Crystal record: BaCaIrGa (R3m)

The starting structure is a calculated one from the Alexandria database (agm005189898).

Method
We optimised the atoms and lattice with plane-wave r2SCAN in our DFT code, keeping the symmetry. For comparison we relaxed it with PBEsol (our DFT code).

Computing times, on virtual CPUs of a shared AMD EPYC server
Method | k-points | One run
r2SCAN (our DFT code) | 9×9×9 | 76 s on 1 CPU
PBEsol (our DFT code) | 9×9×9 | 52 s on 1 CPU
TM (VASP) | 9×9×9 | not given
r2SCAN+SOC (our DFT code) | 9×9×9 | 2.7 min on 1 CPU
HSE06 (our DFT code) | 7×7×7 | 46 s on 4 CPUs
M06-SX (VASP) | 8×8×8 | not given
One run is the wall time to compute the 4-atom cell from scratch, at fixed geometry with those k-points, plus any analysis of its bands, orbitals and charges, which differs between methods. M06-SX (VASP) takes its exact exchange from every second k-point along each axis.

The plasma energy is the unscreened one, from the bands' slopes on the Fermi surface, which was sampled on a fine grid of its own, and not on the k-mesh. It is not the plasmon's energy, which is shifted by transitions between bands. Among metals that have been measured, Drude fits to optical data mostly come within 10% of such values for simple and noble metals. They are up to about 40% lower for transition metals and their compounds, and lower still for strongly correlated ones. The mean over directions is a root mean square. Spin-orbit coupling can matter with Ir: in tests on metals with 5d elements, it lowered the plasma energy by 5% typically and 17% at most. The resistivity is only the part that phonons cause in a perfect, ordered crystal, by the Boltzmann equation with harmonic phonons and no thermal expansion. In tests, half of 74 compounds measured 1.1 to 2 times r2SCAN's value, or 1.2 to 2.1 times PBEsol's, in part from their defects. A quarter measured more, carbides often several times as much, and a few about a third less than was computed. Spin-orbit coupling is left out, and can matter with Ir: in tests with Ta, W, Re, Ir and Pt, leaving it out put the resistivity 4 to 36% low. The mean over directions is the inverse of the mean conductivity, and is near a polycrystal's value.

Structure
data_BaCaIrGa
_symmetry_space_group_name_H-M 'R3m'
_symmetry_Int_Tables_number 160
_cell_length_a 4.321
_cell_length_b 4.321
_cell_length_c 24.309
_cell_angle_alpha 90
_cell_angle_beta 90
_cell_angle_gamma 120
loop_
_atom_site_label
_atom_site_fract_x
_atom_site_fract_y
_atom_site_fract_z
Ca1 0 0 0.1683
Ga1 0 0 0.4281
Ba1 0 0 0.0016
Ir1 0 0 0.76

Properties
Formation energy (eV/atom): r2SCAN gives −0.495, PBEsol gives −0.413
Volume per atom (Å³): r2SCAN gives 32.75, PBEsol gives 31.30
Resistivity from phonons at 300 K (mean over directions), in μΩ cm: r2SCAN gives 93.3, PBEsol gives 88.2
Drude plasma energy (mean over directions), in eV: r2SCAN gives 2.21, PBEsol gives 2.28

It has no band gap in r2SCAN. It has none in HSE06 or M06-SX either.

Stability
At 0 K, r2SCAN finds no imaginary vibration in a supercell of 256 atoms.